Relaxed structures: CdGa13N4P10

A second Cd atom was put on Ga sites at different distances from the first, in Cd-doped Ga7N2P5. All runs used one cell of 28 atoms, in which the atoms and the lattice relaxed.

CdGa13N4P10 (C2), relaxed in r2SCAN:
{"group": "C2", "cell": {"a": 5.19, "b": 36.664, "c": 5.19, "beta": 90.01}, "sites": [["Cd", "2a", 0, 0.7109, 0], ["Ga", "2a", 0, 0.1297, 0], ["Ga", "2a", 0, 0.292, 0], ["Ga", "2a", 0, 0.4225, 0], ["Ga", "2a", 0, 0.5761, 0], ["Ga", "2a", 0, 0.8698, 0], ["Ga", "2a", 0, 0.9995, 0], ["Ga", "2b", 0, 0.0767, 0.5], ["Ga", "2b", 0, 0.2104, 0.5], ["Ga", "2b", 0, 0.3689, 0.5], ["Ga", "2b", 0, 0.4994, 0.5], ["Ga", "2b", 0, 0.6297, 0.5], ["Ga", "2b", 0, 0.792, 0.5], ["Ga", "2b", 0, 0.9226, 0.5], ["N", "4c", 0.2466, 0.6029, 0.7535], ["N", "4c", 0.2492, 0.3959, 0.2509], ["P", "4c", 0.238, 0.2535, 0.262], ["P", "4c", 0.2396, 0.1682, 0.7396], ["P", "4c", 0.2472, 0.8307, 0.2472], ["P", "4c", 0.2494, 0.0378, 0.7491], ["P", "4c", 0.25, 0.961, 0.2495]]}

CdGa13N4P10 (C2), relaxed in PBEsol:
{"group": "C2", "cell": {"a": 5.176, "b": 36.596, "c": 5.176, "beta": 90.01}, "sites": [["Cd", "2a", 0, 0.7109, 0], ["Ga", "2a", 0, 0.1297, 0], ["Ga", "2a", 0, 0.2918, 0], ["Ga", "2a", 0, 0.4224, 0], ["Ga", "2a", 0, 0.5762, 0], ["Ga", "2a", 0, 0.8699, 0], ["Ga", "2a", 0, 0.9996, 0], ["Ga", "2b", 0, 0.0769, 0.5], ["Ga", "2b", 0, 0.2103, 0.5], ["Ga", "2b", 0, 0.369, 0.5], ["Ga", "2b", 0, 0.4994, 0.5], ["Ga", "2b", 0, 0.6297, 0.5], ["Ga", "2b", 0, 0.7918, 0.5], ["Ga", "2b", 0, 0.9225, 0.5], ["N", "4c", 0.2467, 0.603, 0.7534], ["N", "4c", 0.2492, 0.3958, 0.251], ["P", "4c", 0.2386, 0.2533, 0.2614], ["P", "4c", 0.2407, 0.1684, 0.7407], ["P", "4c", 0.2472, 0.8306, 0.2471], ["P", "4c", 0.2493, 0.0378, 0.7489], ["P", "4c", 0.2499, 0.961, 0.2494]]}

CdGa6N2P5 (Imm2), close pair, spin-polarized, relaxed in r2SCAN:
{"group": "Imm2", "cell": {"a": 3.653, "b": 3.655, "c": 37.578}, "sites": [["Cd", "2a", 0, 0, 0.2893], ["Ga", "2a", 0, 0, 0.0013], ["Ga", "2a", 0, 0, 0.1288], ["Ga", "2a", 0, 0, 0.4259], ["Ga", "2a", 0, 0, 0.5766], ["Ga", "2a", 0, 0, 0.7046], ["Ga", "2a", 0, 0, 0.8736], ["N", "2b", 0, 0.5, 0.6026], ["N", "2b", 0, 0.5, 0.9002], ["P", "2b", 0, 0.5, 0.0389], ["P", "2b", 0, 0.5, 0.1665], ["P", "2b", 0, 0.5, 0.3361], ["P", "2b", 0, 0.5, 0.4638], ["P", "2b", 0, 0.5, 0.742]]}

CdGa6N2P5 (Imm2), close pair, spin-polarized, relaxed in PBEsol:
{"group": "Imm2", "cell": {"a": 3.643, "b": 3.645, "c": 37.432}, "sites": [["Cd", "2a", 0, 0, 0.2893], ["Ga", "2a", 0, 0, 0.0012], ["Ga", "2a", 0, 0, 0.129], ["Ga", "2a", 0, 0, 0.4255], ["Ga", "2a", 0, 0, 0.5768], ["Ga", "2a", 0, 0, 0.705], ["Ga", "2a", 0, 0, 0.8733], ["N", "2b", 0, 0.5, 0.6028], ["N", "2b", 0, 0.5, 0.8998], ["P", "2b", 0, 0.5, 0.0389], ["P", "2b", 0, 0.5, 0.1669], ["P", "2b", 0, 0.5, 0.3355], ["P", "2b", 0, 0.5, 0.4635], ["P", "2b", 0, 0.5, 0.7426]]}

CdGa6N2P5 (C2), middle pair, relaxed in r2SCAN:
{"group": "C2", "cell": {"a": 5.196, "b": 37.178, "c": 5.197, "beta": 91.45}, "sites": [["Cd", "2a", 0, 0.5773, 0], ["Cd", "2a", 0, 0.7149, 0], ["Ga", "2a", 0, 0.132, 0], ["Ga", "2a", 0, 0.2924, 0], ["Ga", "2a", 0, 0.4205, 0], ["Ga", "2a", 0, 0.8691, 0], ["Ga", "2a", 0, 0.9975, 0], ["Ga", "2b", 0, 0.0799, 0.5], ["Ga", "2b", 0, 0.2103, 0.5], ["Ga", "2b", 0, 0.368, 0.5], ["Ga", "2b", 0, 0.4973, 0.5], ["Ga", "2b", 0, 0.632, 0.5], ["Ga", "2b", 0, 0.7925, 0.5], ["Ga", "2b", 0, 0.9213, 0.5], ["N", "4c", 0.2287, 0.1064, 0.2712], ["N", "4c", 0.2499, 0.3944, 0.252], ["P", "4c", 0.2321, 0.034, 0.7318], ["P", "4c", 0.2327, 0.2541, 0.2677], ["P", "4c", 0.2466, 0.8301, 0.246], ["P", "4c", 0.2477, 0.4583, 0.7532], ["P", "4c", 0.2493, 0.1701, 0.7493]]}

CdGa6N2P5 (C2), middle pair, relaxed in PBEsol:
{"group": "C2", "cell": {"a": 5.178, "b": 37.104, "c": 5.179, "beta": 91.47}, "sites": [["Cd", "2a", 0, 0.5773, 0], ["Cd", "2a", 0, 0.7151, 0], ["Ga", "2a", 0, 0.1319, 0], ["Ga", "2a", 0, 0.2922, 0], ["Ga", "2a", 0, 0.4204, 0], ["Ga", "2a", 0, 0.8693, 0], ["Ga", "2a", 0, 0.9977, 0], ["Ga", "2b", 0, 0.08, 0.5], ["Ga", "2b", 0, 0.21, 0.5], ["Ga", "2b", 0, 0.3681, 0.5], ["Ga", "2b", 0, 0.4975, 0.5], ["Ga", "2b", 0, 0.6319, 0.5], ["Ga", "2b", 0, 0.7924, 0.5], ["Ga", "2b", 0, 0.9213, 0.5], ["N", "4c", 0.2299, 0.1064, 0.27], ["N", "4c", 0.2498, 0.3944, 0.2522], ["P", "4c", 0.2326, 0.2538, 0.2679], ["P", "4c", 0.2327, 0.0343, 0.7322], ["P", "4c", 0.2465, 0.8299, 0.2457], ["P", "4c", 0.2477, 0.4584, 0.7533], ["P", "4c", 0.249, 0.6702, 0.249]]}

CdGa6N2P5 (C2), far pair, relaxed in r2SCAN:
{"group": "C2", "cell": {"a": 5.196, "b": 37.183, "c": 5.197, "beta": 91.55}, "sites": [["Cd", "2a", 0, 0.7088, 0], ["Cd", "2a", 0, 0.8716, 0], ["Ga", "2a", 0, 0.002, 0], ["Ga", "2a", 0, 0.1292, 0], ["Ga", "2a", 0, 0.29, 0], ["Ga", "2a", 0, 0.4248, 0], ["Ga", "2a", 0, 0.5764, 0], ["Ga", "2b", 0, 0.0769, 0.5], ["Ga", "2b", 0, 0.2099, 0.5], ["Ga", "2b", 0, 0.3721, 0.5], ["Ga", "2b", 0, 0.4997, 0.5], ["Ga", "2b", 0, 0.6291, 0.5], ["Ga", "2b", 0, 0.79, 0.5], ["Ga", "2b", 0, 0.9248, 0.5], ["N", "4c", 0.2256, 0.3995, 0.2746], ["N", "4c", 0.2465, 0.6025, 0.7547], ["P", "4c", 0.2372, 0.1665, 0.7369], ["P", "4c", 0.2379, 0.3271, 0.7379], ["P", "4c", 0.2423, 0.2508, 0.2577], ["P", "4c", 0.2442, 0.9627, 0.2438], ["P", "4c", 0.248, 0.5382, 0.2533]]}

CdGa6N2P5 (C2), far pair, relaxed in PBEsol:
{"group": "C2", "cell": {"a": 5.179, "b": 37.105, "c": 5.18, "beta": 91.55}, "sites": [["Cd", "2a", 0, 0.7088, 0], ["Cd", "2a", 0, 0.8714, 0], ["Ga", "2a", 0, 0.0022, 0], ["Ga", "2a", 0, 0.1293, 0], ["Ga", "2a", 0, 0.29, 0], ["Ga", "2a", 0, 0.4244, 0], ["Ga", "2a", 0, 0.5766, 0], ["Ga", "2b", 0, 0.0773, 0.5], ["Ga", "2b", 0, 0.2101, 0.5], ["Ga", "2b", 0, 0.3719, 0.5], ["Ga", "2b", 0, 0.4996, 0.5], ["Ga", "2b", 0, 0.6292, 0.5], ["Ga", "2b", 0, 0.79, 0.5], ["Ga", "2b", 0, 0.9245, 0.5], ["N", "4c", 0.2267, 0.3993, 0.2735], ["N", "4c", 0.2467, 0.6026, 0.7548], ["P", "4c", 0.2378, 0.1668, 0.7374], ["P", "4c", 0.2387, 0.3272, 0.7387], ["P", "4c", 0.2435, 0.2508, 0.2565], ["P", "4c", 0.2439, 0.9625, 0.2434], ["P", "4c", 0.2478, 0.5383, 0.2541]]}
